Relaxed structures: HfSn2S6

One point defect at a time was put into HfSn2S6: Hf vacancy; Li interstitial. The perfect cell has 36 atoms. Its lattice was held, and the atoms relaxed.

A neutral Hf vacancy in HfSn2S6 (P-3m1), 36-atom cell, spin-polarized, relaxed in r2SCAN+D3(BJ) (VASP):
{"group": "P-3m1", "cell": {"a": 7.29, "c": 17.754}, "sites": [["Hf", "3f", 0, 0.5, 0.5], ["S", "2d", "1/3", "2/3", 0.2546], ["S", "2d", "1/3", "2/3", 0.5818], ["S", "2d", "1/3", "2/3", 0.9114], ["S", "6i", 0.1665, 0.3331, 0.7458], ["S", "6i", 0.1668, 0.3337, 0.0888], ["S", "6i", 0.1685, 0.337, 0.4236], ["Sn", "2c", 0, 0, 0.1716], ["Sn", "6i", 0.0004, 0.5002, 0.8284]]}

A neutral Hf vacancy in HfSn2S6 (P-3m1), 36-atom cell, spin-polarized, relaxed in rev-vdW-DF2 (VASP):
{"group": "P-3m1", "cell": {"a": 7.324, "c": 17.585}, "sites": [["Hf", "3f", 0, 0.5, 0.5], ["S", "2d", "1/3", "2/3", 0.2586], ["S", "2d", "1/3", "2/3", 0.583], ["S", "2d", "1/3", "2/3", 0.9123], ["S", "6i", 0.1664, 0.3329, 0.7422], ["S", "6i", 0.1669, 0.3338, 0.0878], ["S", "6i", 0.1681, 0.3363, 0.4226], ["Sn", "2c", 0, 0, 0.1729], ["Sn", "6i", 0.0004, 0.5002, 0.8269]]}

A neutral Li interstitial in HfSn2S6 (P-3m1), 36-atom cell, relaxed in r2SCAN+D3(BJ) (VASP):
{"group": "P3m1", "cell": {"a": 7.29, "c": 17.754}, "sites": [["Hf", "1b", "1/3", "2/3", 0.4885], ["Hf", "3d", 0.3352, 0.1676, 0.4972], ["Li", "1b", "1/3", "2/3", 0.6657], ["S", "1a", 0, 0, 0.0859], ["S", "1a", 0, 0, 0.4186], ["S", "1a", 0, 0, 0.7503], ["S", "1c", "2/3", "1/3", 0.2508], ["S", "1c", "2/3", "1/3", 0.5783], ["S", "1c", "2/3", "1/3", 0.9146], ["S", "3d", 0.0002, 0.5001, 0.0857], ["S", "3d", 0.0071, 0.5036, 0.7526], ["S", "3d", 0.1642, 0.3285, 0.9195], ["S", "3d", 0.1669, 0.3338, 0.2509], ["S", "3d", 0.1698, 0.3396, 0.5766], ["S", "3d", 0.5026, 0.0052, 0.4149], ["Sn", "1b", "1/3", "2/3", 0.1682], ["Sn", "1b", "1/3", "2/3", 0.8435], ["Sn", "3d", 0.3301, 0.165, 0.8343], ["Sn", "3d", 0.3333, 0.1667, 0.1684]]}

A neutral Li interstitial in HfSn2S6 (P-3m1), 36-atom cell, relaxed in rev-vdW-DF2 (VASP):
{"group": "P3m1", "cell": {"a": 7.324, "c": 17.585}, "sites": [["Hf", "1b", "1/3", "2/3", 0.4876], ["Hf", "3d", 0.3352, 0.1676, 0.4965], ["Li", "1b", "1/3", "2/3", 0.6657], ["S", "1a", 0, 0, 0.0837], ["S", "1a", 0, 0, 0.4166], ["S", "1a", 0, 0, 0.7487], ["S", "1c", "2/3", "1/3", 0.2529], ["S", "1c", "2/3", "1/3", 0.5789], ["S", "1c", "2/3", "1/3", 0.9175], ["S", "3d", 0.0065, 0.5033, 0.7514], ["S", "3d", 0.1634, 0.3269, 0.9227], ["S", "3d", 0.1668, 0.3335, 0.2529], ["S", "3d", 0.1696, 0.3392, 0.577], ["S", "3d", 0.5, 0.0001, 0.0834], ["S", "3d", 0.5026, 0.0053, 0.4129], ["Sn", "1b", "1/3", "2/3", 0.1681], ["Sn", "1b", "1/3", "2/3", 0.845], ["Sn", "3d", 0.3299, 0.165, 0.835], ["Sn", "3d", 0.3333, 0.1667, 0.1682]]}
